Relaxed structures: Ru3Co2Rh3

Shear strain was applied to Ru3Co2Rh3 between [010] and [001]. The strain is the decrease of the right angle between them, in hundredths of a radian. Indices refer to the conventional cell of the ordered crystal (Pmm2). Only the atoms relaxed in the strained cells.

Ru3Co2Rh3 (Pmm2), +1.5% shear strain between [010] and [001], spin-polarized, relaxed in r2SCAN (VASP):
{"group": "Pm", "cell": {"a": 4.237, "b": 2.675, "c": 9.246, "beta": 90.86}, "sites": [["Co", "1b", 0.4991, 0.5, 0.5901], ["Co", "1b", 0.5008, 0.5, 0.0862], ["Rh", "1a", 0.0001, 0, 0.5075], ["Rh", "1a", 0.4997, 0, 0.3366], ["Rh", "1b", 0.9992, 0.5, 0.2498], ["Ru", "1a", 0.0019, 0, 0.0035], ["Ru", "1a", 0.5003, 0, 0.8388], ["Ru", "1b", 0.9989, 0.5, 0.7517]]}

Ru3Co2Rh3 (Pmm2), +1.5% shear strain between [010] and [001], spin-polarized, relaxed in PBEsol (VASP):
{"group": "Pm", "cell": {"a": 4.181, "b": 2.659, "c": 9.134, "beta": 90.86}, "sites": [["Co", "1b", 0.4982, 0.5, 0.5912], ["Co", "1b", 0.5016, 0.5, 0.0834], ["Rh", "1a", 0.4994, 0, 0.3365], ["Rh", "1a", 0.9992, 0, 0.5084], ["Rh", "1b", 0.9989, 0.5, 0.2487], ["Ru", "1a", 0.0032, 0, 0.0049], ["Ru", "1a", 0.5006, 0, 0.8389], ["Ru", "1b", 0.9988, 0.5, 0.7521]]}

Ru3Co2Rh3 (Pmm2), +3% shear strain between [010] and [001], spin-polarized, relaxed in r2SCAN (VASP):
{"group": "Pm", "cell": {"a": 4.237, "b": 2.675, "c": 9.247, "beta": 91.72}, "sites": [["Co", "1b", 0.4982, 0.5, 0.5899], ["Co", "1b", 0.5016, 0.5, 0.086], ["Rh", "1a", 0.0002, 0, 0.5077], ["Rh", "1a", 0.4994, 0, 0.3364], ["Rh", "1b", 0.9984, 0.5, 0.25], ["Ru", "1a", 0.0038, 0, 0.0037], ["Ru", "1a", 0.5007, 0, 0.8387], ["Ru", "1b", 0.9977, 0.5, 0.7518]]}

Ru3Co2Rh3 (Pmm2), +3% shear strain between [010] and [001], spin-polarized, relaxed in PBEsol (VASP):
{"group": "Pm", "cell": {"a": 4.182, "b": 2.659, "c": 9.135, "beta": 91.72}, "sites": [["Co", "1b", 0.4965, 0.5, 0.591], ["Co", "1b", 0.5033, 0.5, 0.0832], ["Rh", "1a", 0.499, 0, 0.3364], ["Rh", "1a", 0.9985, 0, 0.5086], ["Rh", "1b", 0.9978, 0.5, 0.2489], ["Ru", "1a", 0.0063, 0, 0.005], ["Ru", "1a", 0.5011, 0, 0.8389], ["Ru", "1b", 0.9976, 0.5, 0.7522]]}

Ru3Co2Rh3 (Pmm2), +4.5% shear strain between [010] and [001], spin-polarized, relaxed in r2SCAN (VASP):
{"group": "Pm", "cell": {"a": 4.238, "b": 2.675, "c": 9.248, "beta": 92.58}, "sites": [["Co", "1b", 0.4972, 0.5, 0.5897], ["Co", "1b", 0.5027, 0.5, 0.0857], ["Rh", "1a", 0.0002, 0, 0.5079], ["Rh", "1a", 0.499, 0, 0.3361], ["Rh", "1b", 0.9976, 0.5, 0.2502], ["Ru", "1a", 0.0058, 0, 0.0039], ["Ru", "1a", 0.501, 0, 0.8386], ["Ru", "1b", 0.9964, 0.5, 0.752]]}

Ru3Co2Rh3 (Pmm2), +4.5% shear strain between [010] and [001], spin-polarized, relaxed in PBEsol (VASP):
{"group": "Pm", "cell": {"a": 4.182, "b": 2.659, "c": 9.136, "beta": 92.58}, "sites": [["Co", "1b", 0.4949, 0.5, 0.5908], ["Co", "1b", 0.505, 0.5, 0.0827], ["Rh", "1a", 0.4984, 0, 0.3362], ["Rh", "1a", 0.9978, 0, 0.5088], ["Rh", "1b", 0.9965, 0.5, 0.2491], ["Ru", "1a", 0.0094, 0, 0.0053], ["Ru", "1a", 0.5017, 0, 0.8388], ["Ru", "1b", 0.9965, 0.5, 0.7524]]}
